Relaxed structures: Au3Ag2In2Bi3

Shear strain was applied to Au3Ag2In2Bi3 between [100] and [010]. The strain is the decrease of the right angle between them, in hundredths of a radian. Indices refer to the conventional cell of the ordered crystal (C2/m). Only the atoms relaxed in the strained cells.

Au3Ag2In2Bi3 (C2/m), +1.5% shear strain between [100] and [010], relaxed in PBEsol (VASP):
{"group": "P-1", "cell": {"a": 4.389, "b": 7.467, "c": 7.833, "alpha": 84.92, "beta": 73.74, "gamma": 73.77}, "sites": [["Ag", "2i", 0.2804, 0.8848, 0.5535], ["Au", "1h", 0.5, 0.5, 0.5], ["Au", "2i", 0.0476, 0.2489, 0.6623], ["Bi", "1a", 0, 0, 0], ["Bi", "2i", 0.3896, 0.3349, 0.8969], ["In", "2i", 0.1864, 0.327, 0.2988]]}

Au3Ag2In2Bi3 (C2/m), +3% shear strain between [100] and [010], relaxed in PBEsol (VASP):
{"group": "P-1", "cell": {"a": 4.389, "b": 7.436, "c": 7.833, "alpha": 85.14, "beta": 73.75, "gamma": 74.56}, "sites": [["Ag", "2i", 0.2797, 0.8846, 0.5539], ["Au", "1h", 0.5, 0.5, 0.5], ["Au", "2i", 0.0522, 0.2489, 0.6617], ["Bi", "1a", 0, 0, 0], ["Bi", "2i", 0.3973, 0.3339, 0.896], ["In", "2i", 0.1854, 0.3275, 0.2982]]}

Au3Ag2In2Bi3 (C2/m), +4.5% shear strain between [100] and [010], relaxed in PBEsol (VASP):
{"group": "P-1", "cell": {"a": 4.39, "b": 7.405, "c": 7.832, "alpha": 85.35, "beta": 73.75, "gamma": 75.35}, "sites": [["Ag", "2i", 0.2791, 0.8846, 0.5543], ["Au", "1h", 0.5, 0.5, 0.5], ["Au", "2i", 0.0562, 0.249, 0.661], ["Bi", "1a", 0, 0, 0], ["Bi", "2i", 0.4044, 0.333, 0.8948], ["In", "2i", 0.1851, 0.3276, 0.2974]]}
